Relaxed structures: SnGeTe2

Films of SnGeTe2 with (010) faces were cut to different thicknesses. Each has the bulk's composition, and bare surfaces. Indices refer to the conventional cell of the ordered crystal (Cm). On the cubic axes of the simpler crystal in which Ge and Sn aren't told apart, (010) is of the type {110}. The in-plane lattice was held at the bulk's, and all atoms relaxed.

The (010) surface of SnGeTe2 (Cm), 4.3 Å film, relaxed in LDA (VASP) (doubtful):
8
Lattice="7.4252 -0.0003 0 -2.4738 7.0418 0 0 0 15.1282" pbc="T T F"
Te 1.326 1.849 6.45
Te 3.617 5.42 6.451
Sn -1.233 3.63 6.727
Ge 3.717 0.107 6.941
Ge 2.48 3.628 8.188
Sn 0.004 0.109 8.402
Te 4.854 1.899 8.677
Te 0.089 5.37 8.679

The (010) surface of SnGeTe2 (Cm), 6.4 Å film, relaxed in LDA (VASP) (doubtful):
12
Lattice="7.4252 -0.0003 0 -2.4738 7.0418 0 0 0 17.2564" pbc="T T F"
Sn -1.062 3.514 6.502
Te 1.243 1.996 6.55
Te 3.476 5.466 6.578
Ge 1.429 6.985 6.781
Sn -0.027 0.182 8.628
Te 4.824 1.95 8.628
Ge 2.386 3.649 8.628
Te -0.023 5.397 8.628
Ge 1.429 6.985 10.475
Te 1.243 1.996 10.706
Te 3.476 5.466 10.678
Sn -1.062 3.514 10.754

The (010) surface of SnGeTe2 (Cm), 8.5 Å film, relaxed in LDA (VASP) (doubtful):
16
Lattice="7.4252 -0.0003 0 -2.4738 7.0418 0 0 0 19.3845" pbc="T T F"
Te 1.309 1.946 6.395
Te 3.527 5.399 6.41
Sn -1.163 3.601 6.7
Ge 3.785 0.041 6.862
Ge 2.496 3.602 8.245
Sn 0.021 0.102 8.309
Te 4.817 1.89 8.642
Te 0.062 5.431 8.674
Te 1.299 1.91 10.71
Te 3.58 5.411 10.742
Ge 3.733 0.081 11.139
Sn -1.216 3.623 11.076
Ge 2.548 3.562 12.522
Sn 0.074 0.08 12.685
Te 4.764 1.878 12.975
Te 0.072 5.467 12.99
